Relaxed structures: In3GaAlP5

Films of In3GaAlP5 with (010) faces were cut to different thicknesses. Each has the bulk's composition, and bare surfaces. Indices refer to the conventional cell of the ordered crystal (Imm2). On the tetragonal axes of the simpler crystal in which Al and Ga aren't told apart, (010) is of the type {100}. The in-plane lattice was held at the bulk's, and all atoms relaxed.

The (010) surface of In3GaAlP5 (Imm2), 4.0 Å film, relaxed in PBEsol (VASP):
20
Lattice="28.5711 0 0 0 4.0312 0 0 0 15.0158" pbc="T T F"
P 1.295 0 5.401
P 7.461 0 5.574
In 2.472 2.016 6.266
P 24.292 0 6.43
In 8.366 2.016 6.729
Ga 5.511 0 6.774
P 13.487 0 6.767
Al 28.442 0 7.2
In 25.536 2.016 7.2
P 18.85 0 7.443
P 4.565 2.016 7.573
In 11.251 0 7.816
Al 14.157 2.016 7.816
Ga 19.797 2.016 8.241
P 27.773 2.016 8.248
In 22.651 0 8.287
P 10.006 2.016 8.586
In 16.758 0 8.75
P 21.747 2.016 9.442
P 15.581 2.016 9.615

The (010) surface of In3GaAlP5 (Imm2), 6.0 Å film, relaxed in PBEsol (VASP):
30
Lattice="28.5711 0 0 0 4.0312 0 0 0 17.0316" pbc="T T F"
P 24.227 0 6.205
P 1.27 0 6.348
P 6.936 0 6.336
P 13.074 0 6.264
P 18.682 0 6.264
In 8.308 2.016 6.834
In 25.561 2.016 6.807
In 2.631 2.016 6.856
Al 14.139 2.016 6.88
Ga 19.766 2.016 6.889
Al 0.226 0 8.516
Ga 5.92 0 8.516
In 11.791 0 8.516
In 17.409 0 8.516
In 23.046 0 8.516
P 4.572 2.016 8.516
P 10.223 2.016 8.516
P 15.838 2.016 8.516
P 21.47 2.016 8.516
P 27.458 2.016 8.516
Ga 19.766 2.016 10.143
In 2.631 2.016 10.175
In 8.308 2.016 10.197
Al 14.139 2.016 10.151
In 25.561 2.016 10.224
P 1.27 0 10.684
P 6.936 0 10.696
P 13.074 0 10.768
P 18.682 0 10.768
P 24.227 0 10.826

The (010) surface of In3GaAlP5 (Imm2), 8.1 Å film, relaxed in PBEsol (VASP):
40
Lattice="28.5711 0 0 0 4.0312 0 0 0 19.0473" pbc="T T F"
P 13.122 0 6.219
P 24.234 0 6.209
P 1.245 0 6.318
P 6.908 0 6.284
P 18.718 0 6.31
In 8.214 2.016 6.935
In 2.546 2.016 6.964
Al 14.104 2.016 6.97
In 25.508 2.016 6.951
Ga 19.733 2.016 7.052
In 11.676 0 8.32
Al 0.144 0 8.402
Ga 5.803 0 8.367
In 17.286 0 8.42
In 22.944 0 8.402
P 4.503 2.016 8.518
P 10.153 2.016 8.509
P 15.754 2.016 8.625
P 27.418 2.016 8.575
P 21.415 2.016 8.667
P 1.468 0 10.422
P 7.129 0 10.38
P 13.132 0 10.472
P 18.788 0 10.529
P 24.439 0 10.538
In 3.001 2.016 10.628
In 8.658 2.016 10.645
Al 14.429 2.016 10.646
Ga 20.088 2.016 10.68
In 25.962 2.016 10.727
Ga 5.447 0 11.995
In 11.222 0 12.096
In 16.832 0 12.084
In 22.5 0 12.112
Al 28.39 0 12.077
P 4.432 2.016 12.738
P 15.53 2.016 12.73
P 9.948 2.016 12.838
P 21.194 2.016 12.763
P 27.407 2.016 12.829
